Y3Co4As4 (Immm)

Y3Co4As4 was built from Y3Ni4As4 (Immm) by replacing Ni by Co.

Method
r2SCAN: meta-GGA DFT (our DFT code), gave the structure
HSE06: hybrid DFT (our DFT code), at the r2SCAN geometry
PBEsol: plane-wave DFT (our DFT code), relaxed for itself
PET-OMat-S: machine-learned potential, relaxed for itself

Computing times, on virtual CPUs of a shared AMD EPYC server
Method | k-points | One run
r2SCAN (our DFT code) | 8×8×8 | 2.8 min on 1 CPU
r2SCAN (VASP) | 8×8×8 | not given
PBEsol (our DFT code) | 8×8×8 | 1.8 min on 1 CPU
r2SCAN+rVV10 (our DFT code) | 8×8×8 | 1.7 min on 1 CPU
HSE06 (our DFT code) | 8×8×8 | 85 s on 16 CPUs
HSEsol (our DFT code) | 8×8×8 | 78 s on 16 CPUs
PET-OMat-S | n/a | under 1 s on 1 CPU
PBEsol+DMFT (w2dynamics) | 10×10×10 | not given
One run is the wall time to compute the 11-atom cell from scratch, at fixed geometry with those k-points, plus any analysis of its bands, orbitals and charges, which differs between methods. DMFT's k-points and times are for primitive cells, which can have fewer atoms, and one run covers its bands and all the iterations of its loop.

The properties listed below are for a state with no moment on Co. HSE06 tends to make a metal's bands too wide and its moments too large, so a GGA is often nearer to measurement. The density of states is a broadened average over interpolated bands, and can be 20% or more from the value at the Fermi level itself.

Structure
The crystal is orthorhombic (Immm). Its primitive cell in POSCAR format:
Y3Co4As4
1.0
-3.8635 0 0
0 3.9744 0
1.9318 -1.9872 -11.972
Co As Y
4 4 3
Direct
0.7502 0.7502 0.5004
0.2498 0.2498 0.4996
0.4025 0.9025 0.8051
0.5975 0.0975 0.1949
0.5553 0.5553 0.1105
0.4447 0.4447 0.8895
0.3065 0.8065 0.6129
0.6935 0.1935 0.3871
0 0 0
0.1482 0.6482 0.2963
0.8518 0.3518 0.7037

Properties
Formation energy (eV/atom): r2SCAN gives −0.839, PBEsol gives −0.892, PET-OMat-S gives −0.817
Volume per atom (Å³): r2SCAN gives 16.71, PBEsol gives 16.32, PET-OMat-S gives 17.07
Bulk modulus (GPa): PBEsol gives 136, PET-OMat-S gives 111
Density of states within 0.4 eV of E_F (states/eV per atom): r2SCAN gives 0.64, HSE06 gives 0.30, PBEsol gives 0.72
Shear modulus (GPa): PBEsol gives 68, PET-OMat-S gives 50
Debye temperature from elasticity (K): PBEsol gives 396, PET-OMat-S gives 344

It has no band gap in r2SCAN, and the states at the Fermi level are mainly Co d. It has none in HSE06 or HSEsol either. Dynamical mean-field theory (PBEsol+DMFT in w2dynamics; U = 7.3 eV and J = 0.88 eV on Co d; a static U of 2 eV on As p) describes the paramagnet at 600 K. Such results depend on U and J, and some true Mott insulators stay metals. The paramagnet is a Fermi liquid. It has a mass enhancement of 1.4 and no large unscreened d moment.

Stability
At 0 K, PBEsol finds no imaginary vibration at the zone centre.